CrInF6 (R-3)

This crystal was derived from CrAlF6 (R-3) by replacing Al by In.

VASP relaxed the cell in PBEsol, with PBE PAW potentials (F, Cr_pv, In_d), a 520 eV cutoff, Gaussian smearing of 0.02 eV. That geometry also served for G0W0@HSE06 (VASP) and local-orbital LDA+U (SIESTA; U = 3 eV on Cr 3d).

Computing times, on virtual CPUs of a shared AMD EPYC server
Method | k-points | One run
PBEsol (VASP) | 6×6×6 | not given
LDA+U (SIESTA) | 6×6×6 | 91 s on 4 CPUs
r2SCAN (GPAW) | 6×6×6 | not given
HSE06 (VASP) | 4×4×4 | not given
RS-DDH (VASP) | 4×4×4 | not given
G0W0@HSE06 (VASP) | 2×2×2 | not given
QSGW (VASP) | 2×2×2 | not given
PBEsol+DMFT (w2dynamics) | 8×8×8 | not given
One run is the wall time to compute the 8-atom cell from scratch, at fixed geometry with those k-points, plus any analysis of its bands, orbitals and charges, which differs between methods. One run of RS-DDH (VASP) leaves out the run for its permittivity. DMFT's k-points and times are for primitive cells, which can have fewer atoms, and one run covers its bands and all the iterations of its loop.

The G0W0@HSE06 gap is rough, as its basis and k-mesh aren't fully converged. Bulk CrInF6 was computed with parallel spins. At its relaxed geometry under PBEsol, one antiparallel start ends within 15 meV per magnetic atom, so the true order is left open.

The crystal is trigonal (R-3). Its primitive cell in fractional coordinates:
a, b, c = 5.487, 5.487, 5.487 Å; α, β, γ = 55.59°, 55.59°, 55.59°
F 0.6037 0.8701 0.2653
F 0.3963 0.1299 0.7347
F 0.8701 0.2653 0.6037
F 0.1299 0.7347 0.3963
F 0.2653 0.6037 0.8701
F 0.7347 0.3963 0.1299
In 0 0 0
Cr 0.5 0.5 0.5

Property | Method and value
Band gap (eV) | PBEsol gives 1.63, G0W0@HSE06 gives 7.42, LDA+U gives 2.66
Formation energy (eV/atom) | PBEsol gives −2.556
Spin moment per atom (μB) | PBEsol gives 0.38, LDA+U gives 0.38
Volume per atom (Å³) | PBEsol gives 13.11

In PBEsol the valence edge is mainly Cr d; the conduction edge is mainly Cr d. QSGW tends to overestimate gaps. The self-consistent QSGW in the program VASP gives a band gap of 9.31 eV. The machine-learned potential MACE-MPA-0 disagrees on the volume per atom, giving 14.47 Å³. Dynamical mean-field theory (PBEsol+DMFT in w2dynamics; U = 5.7 eV and J = 0.7 eV on Cr d; a static U of 12 eV on F p) describes the paramagnet at 600 K. Such results depend on U and J. The paramagnet is an insulator, but the Monte Carlo doesn't settle the size of its gap. It has unscreened d moments of up to 2.9 μB.

At 0 K, PBEsol finds no imaginary vibration at the zone centre.